Computed properties of Ge2SSe3 (Pm)

Ge2SSe3 was modelled from Hf2SSe3 (Pm; itself made from HfSe2 by substitution) by replacing Hf by Ge.

The geometry is from r2SCAN+D3(BJ) (our DFT code, 500 eV cutoff) under symmetry constraints. Single-point runs followed with the hybrid HSE06+D3(BJ) (VASP) and mTASK (VASP). Values from rVV10 (our DFT code) follow a separate relaxation.

Computing times, on virtual CPUs of a shared AMD EPYC server
Method | k-points | One run
r2SCAN+D3(BJ) (our DFT code) | 7×11×6 | 2.6 min on 1 CPU
rVV10 (our DFT code) | 7×11×6 | 79 s on 1 CPU
r2SCAN (our DFT code) | 7×11×6 | 76 s on 1 CPU
mTASK (VASP) | 7×11×6 | not given
HSE06+D3(BJ) (VASP) | 4×6×4 | not given
One run is the wall time to compute the 6-atom cell from scratch, at fixed geometry with those k-points, plus any analysis of its bands, orbitals and charges, which differs between methods.

The formation energy's elemental references include the S8 molecule. mTASK is a more strongly nonlocal form of the meta-GGA TASK, made for the gaps of low-dimensional materials. The density of states is a broadened average over interpolated bands, and can be 20% or more from the value at the Fermi level itself.

The crystal is monoclinic (Pm). Its primitive cell in extended XYZ format, in Å:
6
Lattice="6.0857 0 0 0 3.5516 0 0.0006 0 6.142" pbc="T T T"
S 4.709 1.776 5.104
Se 1.463 1.776 1.019
Se 1.479 0 4.103
Se 4.565 0 2.056
Ge 6.06 0 6.124
Ge 6.068 1.776 3.092

Property | Method and value
Band gap (eV) | r2SCAN+D3(BJ) gives 0.10, HSE06+D3(BJ) gives 0.47, rVV10 gives 0.00, mTASK gives 0.57
Formation energy (eV/atom) | r2SCAN+D3(BJ) gives −0.208, rVV10 gives −0.123
Volume per atom (Å³) | r2SCAN+D3(BJ) gives 22.13, rVV10 gives 22.91
Bulk modulus (GPa) | rVV10 gives 37
Density of states at E_F (states/eV per atom) | rVV10 gives 0.35
Shear modulus (GPa) | rVV10 gives 16
Highest phonon at Γ (cm⁻¹) | r2SCAN+D3(BJ) gives 339, rVV10 gives 294

At 0 K, r2SCAN+D3(BJ) finds no imaginary vibration at the zone centre.